FeAgGa2 (Amm2)

FeAgGa2 was built from CoAgB2 (Amm2; itself made from NiB by substitution) by replacing B by Ga, then replacing Co by Fe.

PBE: plane-wave DFT (VASP), gave the structure
MACE-MPA-0: machine-learned potential, relaxed for itself
LDA: plane-wave DFT (GPAW), at the PBE geometry

Computing times, on virtual CPUs of a shared server
Method | k-points | One run
PBE (VASP) | 9×13×13 | not given
LDA (GPAW) | 9×13×13 | 2.6 min on 6 CPUs
MACE-MPA-0 | n/a | under 1 s on 1 CPU
One run is the wall time to compute the 4-atom cell from scratch, at fixed geometry with those k-points, plus any analysis of its bands, orbitals and charges, which differs between methods.

The cell's proportions changed by 33% as it relaxed. A machine-learned potential finds that this structure, once disturbed, distorts and gains at least 87 meV per atom. The density of states is a broadened average over interpolated bands, and can be 20% or more from the value at the Fermi level itself. The Fermi velocity is from interpolated bands, which at times puts it 10 to 20% too low. Bulk FeAgGa2 was computed with parallel spins. At its relaxed geometry under PBE, the lower of two antiparallel starts ends about 25 meV per magnetic atom higher, and no other order was tried.

The crystal is orthorhombic (Amm2). Its primitive cell in extended XYZ format, in Å:
4
Lattice="4.3069 0 0 0 1.3825 5.2036 0 -1.3825 5.2036" pbc="T T T"
Ga 2.153 0 6.119
Ga 0 0 4.417
Fe 0 0 1.617
Ag 2.153 0 8.661

Property | PBE | MACE-MPA-0 | LDA
Formation energy (eV/atom) | 0.097 | 0.077 | n/a
Spin moment per atom (μB) | 0.57 | n/a | 0.55
Volume per atom (Å³) | 15.49 | 15.42 | n/a
Bulk modulus (GPa) | n/a | 87 | n/a
Density of states at E_F (states/eV per atom) | 0.58 | n/a | 0.64
Mean Fermi velocity (10⁵ m/s) | 3.5 | n/a | 3.2

It has no band gap in PBE, and the states at the Fermi level are mainly Fe d.

At 0 K, MACE-MPA-0 finds it unstable, with imaginary vibration in a supercell of 64 atoms (down to 55i cm⁻¹). In PBE it is unstable against its elements.